Relaxed structures: NbN

In NbN, every N atom was replaced by C or P. Each began in the structure of NbN, and the atoms and the lattice relaxed within its symmetry.

NbN (P-6m2), relaxed in PBE+rVV10L (VASP):
{"group": "P-6m2", "cell": {"a": 2.953, "c": 2.876}, "sites": [["N", "1a", 0, 0, 0], ["Nb", "1d", "1/3", "2/3", 0.5]]}

NbN (P-6m2), relaxed in optB88-vdW (CP2K):
{"group": "P-6m2", "cell": {"a": 2.974, "c": 2.897}, "sites": [["N", "1a", 0, 0, 0], ["Nb", "1d", "1/3", "2/3", 0.5]]}

NbC (P-6m2), relaxed in PBE+rVV10L (VASP):
{"group": "P-6m2", "cell": {"a": 3.046, "c": 2.875}, "sites": [["C", "1a", 0, 0, 0], ["Nb", "1d", "1/3", "2/3", 0.5]]}

NbC (P-6m2), relaxed in optB88-vdW (CP2K):
{"group": "P-6m2", "cell": {"a": 3.07, "c": 2.893}, "sites": [["C", "1a", 0, 0, 0], ["Nb", "1d", "1/3", "2/3", 0.5]]}

NbP (P-6m2), relaxed in PBE+rVV10L (VASP):
{"group": "P-6m2", "cell": {"a": 3.317, "c": 3.338}, "sites": [["Nb", "1d", "1/3", "2/3", 0.5], ["P", "1a", 0, 0, 0]]}

NbC (P-6m2), held on the lattice of NbN, relaxed in PBE+rVV10L (VASP):
{"group": "P-6m2", "cell": {"a": 2.953, "c": 2.876}, "sites": [["C", "1a", 0, 0, 0], ["Nb", "1d", "1/3", "2/3", 0.5]]}

NbC (P-6m2), held on the lattice of NbN, relaxed in r2SCAN (our DFT code):
{"group": "P-6m2", "cell": {"a": 2.953, "c": 2.877}, "sites": [["C", "1a", 0, 0, 0], ["Nb", "1d", "1/3", "2/3", 0.5]]}

NbC (P-6m2), held on the lattice of NbN, relaxed in optB88-vdW (CP2K):
{"group": "P-6m2", "cell": {"a": 2.974, "c": 2.897}, "sites": [["C", "1a", 0, 0, 0], ["Nb", "1d", "1/3", "2/3", 0.5]]}
